Relaxed structures: In5PAs2Sb2

Films of In5PAs2Sb2 with (11-20) faces were cut to different thicknesses. Each has the bulk's composition, and bare surfaces. Indices refer to the conventional cell of the ordered crystal (R3m). The in-plane lattice was held at the bulk's, and all atoms relaxed.

In5PAs2Sb2 (R3m), relaxed in PBE (VASP):
{"group": "R3m", "cell": {"a": 4.47, "c": 54.864}, "sites": [["As", "3a", 0, 0, 0.599], ["As", "3a", 0, 0, 0.9967], ["In", "3a", 0, 0, 0.1562], ["In", "3a", 0, 0, 0.3455], ["In", "3a", 0, 0, 0.55], ["In", "3a", 0, 0, 0.751], ["In", "3a", 0, 0, 0.9477], ["P", "3a", 0, 0, 0.2032], ["Sb", "3a", 0, 0, 0.3978], ["Sb", "3a", 0, 0, 0.8029]]}

The (11-20) surface of In5PAs2Sb2 (R3m), 4.5 Å film, relaxed in PBE (VASP):
20
Lattice="18.4691 0 0 -1.0817 7.6659 0 0 0 15.2349" pbc="T T F"
Sb 6.964 2.634 6.003
Sb 2.536 6.997 6.019
As 14.479 0.881 6.31
As 17.705 3.855 6.303
P 10.201 5.656 6.488
In 4.51 1.775 7.219
In 0.069 6.209 7.248
In 15.341 3.188 7.319
In 12.122 0.245 7.354
In 7.898 4.974 7.354
In 8.439 1.141 7.881
In 11.582 4.078 7.881
In 14.8 7.02 7.916
In 0.61 2.376 7.987
In 3.969 5.608 8.016
P 10.741 1.823 8.747
As 18.246 0.022 8.932
As 13.938 4.713 8.925
Sb 3.077 3.164 9.216
Sb 6.423 6.467 9.232

The (11-20) surface of In5PAs2Sb2 (R3m), 6.7 Å film, relaxed in PBE (VASP):
30
Lattice="18.4691 0 0 -1.0817 7.6659 0 0 0 17.4697" pbc="T T F"
Sb 7.298 2.263 6.08
Sb 2.639 6.801 6.072
As 14.618 0.735 6.32
As 17.799 3.772 6.312
P 10.45 5.448 6.459
In 4.571 1.756 6.784
In 7.998 4.896 6.862
In -0.045 6.293 6.919
In 12.111 0.221 7.024
In 15.28 3.234 6.955
As 18.192 0.13 8.735
In 8.216 1.483 8.735
P 10.834 1.742 8.735
In 0.169 2.843 8.735
Sb 3.059 3.204 8.735
In 11.262 4.393 8.735
As 13.947 4.747 8.735
In 3.527 6.042 8.735
Sb 6.421 6.364 8.735
In 14.41 7.451 8.735
In 12.111 0.221 10.446
In 15.28 3.234 10.515
In 7.998 4.896 10.608
In -0.045 6.293 10.551
In 4.571 1.756 10.685
P 10.45 5.448 11.01
As 14.618 0.735 11.15
As 17.799 3.772 11.158
Sb 7.298 2.263 11.39
Sb 2.639 6.801 11.398

The (11-20) surface of In5PAs2Sb2 (R3m), 8.9 Å film, relaxed in PBE (VASP):
40
Lattice="18.4691 0 0 -1.0817 7.6659 0 0 0 19.7046" pbc="T T F"
Sb 7.277 2.304 5.933
Sb 2.62 6.811 5.943
As 14.604 0.751 6.344
As 17.76 3.771 6.327
P 10.481 5.46 6.528
In 4.615 1.694 6.833
In 8.05 4.833 6.969
In 0.031 6.234 7.047
In 15.297 3.194 7.145
In 12.163 0.199 7.229
In 8.267 1.372 8.476
In 3.679 5.912 8.462
In 0.272 2.725 8.6
In 14.521 7.352 8.604
In 11.303 4.326 8.703
As 18.269 0.052 8.824
P 10.835 1.709 8.829
Sb 3.122 3.131 8.782
Sb 6.509 6.295 8.819
As 13.976 4.701 8.875
As 14.516 0.868 10.83
Sb 7.049 2.462 10.886
As 17.728 3.885 10.88
P 10.294 5.542 10.876
Sb 2.581 6.964 10.923
In 11.844 0.493 11.002
In 15.062 3.519 11.1
In -0.269 6.558 11.105
In 4.22 2.079 11.243
In 7.726 5.205 11.229
In 11.622 4.032 12.475
In 14.756 7.027 12.559
In 8.591 1 12.735
In 0.571 2.401 12.658
In 4.074 5.527 12.872
P 11.022 1.627 13.176
As 14.063 4.584 13.361
As 17.219 7.604 13.377
Sb 3.161 2.978 13.761
Sb 6.737 6.137 13.772
